Orthorhombic LaZn2Si2 from first principles

This crystal was built from SrZn2Si2 (Imm2; itself made from SrAl4 by substitution) by replacing Sr by La.

Method
Structure relaxed by PBE in the program VASP. Relaxed separately: the machine-learned potential PET-MAD-S 1.6.

Computing times, on virtual CPUs of a shared server
Method | k-points | One run
PBE (VASP) | 9×9×9 | 2.6 min on 1 CPU
r2SCAN (VASP) | 9×9×9 | 31 min on 4 CPUs
PET-MAD-S 1.6 | n/a | under 1 s on 1 CPU
One run is the wall time to compute the 5-atom cell from scratch, at fixed geometry with those k-points, plus any analysis of its bands, orbitals and charges, which differs between methods.

The density of states is a broadened average over interpolated bands, and can be 20% or more from the value at the Fermi level itself.

Properties
Property | Method and value
Formation energy (eV/atom) | PBE gives −0.369, PET-MAD-S 1.6 gives −0.436
Volume per atom (Å³) | PBE gives 18.97, PET-MAD-S 1.6 gives 18.42
Bulk modulus (GPa) | PET-MAD-S 1.6 gives 87
Density of states at E_F (states/eV per atom) | PBE gives 0.28

It has no band gap in PBE.

Stability
At 0 K, PET-MAD-S 1.6 finds no imaginary vibration in a supercell of 40 atoms.

Structure
Orthorhombic, Imm2 (No. 44), with a = 4.320 Å, b = 4.476 Å, c = 9.811 Å
Si 2b (1/2, 0, 0.244), 2a (0, 0, 0.623)
Zn 2b (0, 1/2, 0.253), 2a (0, 0, 0.376)
La 2a (0, 0, 0.005)